Relaxed structures: SnSi3

In SnSi3, one Sn atom in 9 was replaced by P, Ga or Sb. All runs used one cell of 36 atoms, in which the atoms and the lattice relaxed.

P substituting for Sn in SnSi3 (P3m1), 1 in 9, spin-polarized, relaxed in PBE (VASP):
{"group": "R3m", "cell": {"a": 12.091, "c": 19.963}, "sites": [["P", "3a", 0, 0, 0.6859], ["Si", "3a", 0, 0, 0.1515], ["Si", "3a", 0, 0, 0.4865], ["Si", "3a", 0, 0, 0.8091], ["Si", "9b", 0.1033, 0.2066, 0.6438], ["Si", "9b", 0.1094, 0.2187, 0.5241], ["Si", "9b", 0.1102, 0.2204, 0.9692], ["Si", "9b", 0.1103, 0.2207, 0.3049], ["Si", "9b", 0.1107, 0.2213, 0.1871], ["Si", "9b", 0.111, 0.5555, 0.5167], ["Si", "18c", 0.0023, 0.3349, 0.1533], ["Sn", "3a", 0, 0, 0.0213], ["Sn", "3a", 0, 0, 0.3563], ["Sn", "18c", 0.0017, 0.3334, 0.3554]]}

Ga substituting for Sn in SnSi3 (P3m1), 1 in 9, relaxed in PBE (VASP):
{"group": "R3m", "cell": {"a": 12.066, "c": 20.183}, "sites": [["Ga", "3a", 0, 0, 0.6903], ["Si", "3a", 0, 0, 0.152], ["Si", "3a", 0, 0, 0.4854], ["Si", "3a", 0, 0, 0.812], ["Si", "9b", 0.104, 0.208, 0.6402], ["Si", "9b", 0.1099, 0.2197, 0.8534], ["Si", "9b", 0.1106, 0.5553, 0.9716], ["Si", "9b", 0.1107, 0.5554, 0.8543], ["Si", "9b", 0.1108, 0.2216, 0.5226], ["Si", "9b", 0.1108, 0.5554, 0.6375], ["Si", "18c", 0.0006, 0.3334, 0.4853], ["Sn", "3a", 0, 0, 0.0222], ["Sn", "3a", 0, 0, 0.356], ["Sn", "18c", 0.0017, 0.3369, 0.3553]]}

Sb substituting for Sn in SnSi3 (P3m1), 1 in 9, spin-polarized, relaxed in PBE (VASP):
{"group": "R3m", "cell": {"a": 12.18, "c": 20.12}, "sites": [["Sb", "3a", 0, 0, 0.6874], ["Si", "3a", 0, 0, 0.1522], ["Si", "3a", 0, 0, 0.486], ["Si", "3a", 0, 0, 0.8205], ["Si", "9b", 0.1074, 0.5537, 0.3054], ["Si", "9b", 0.1095, 0.5548, 0.5198], ["Si", "9b", 0.1106, 0.2211, 0.9713], ["Si", "9b", 0.1107, 0.2214, 0.3049], ["Si", "9b", 0.1109, 0.2217, 0.5206], ["Si", "9b", 0.1109, 0.2219, 0.1871], ["Si", "18c", 0.0008, 0.3336, 0.1526], ["Sn", "3a", 0, 0, 0.0219], ["Sn", "3a", 0, 0, 0.3554], ["Sn", "18c", 0.0022, 0.3351, 0.0222]]}
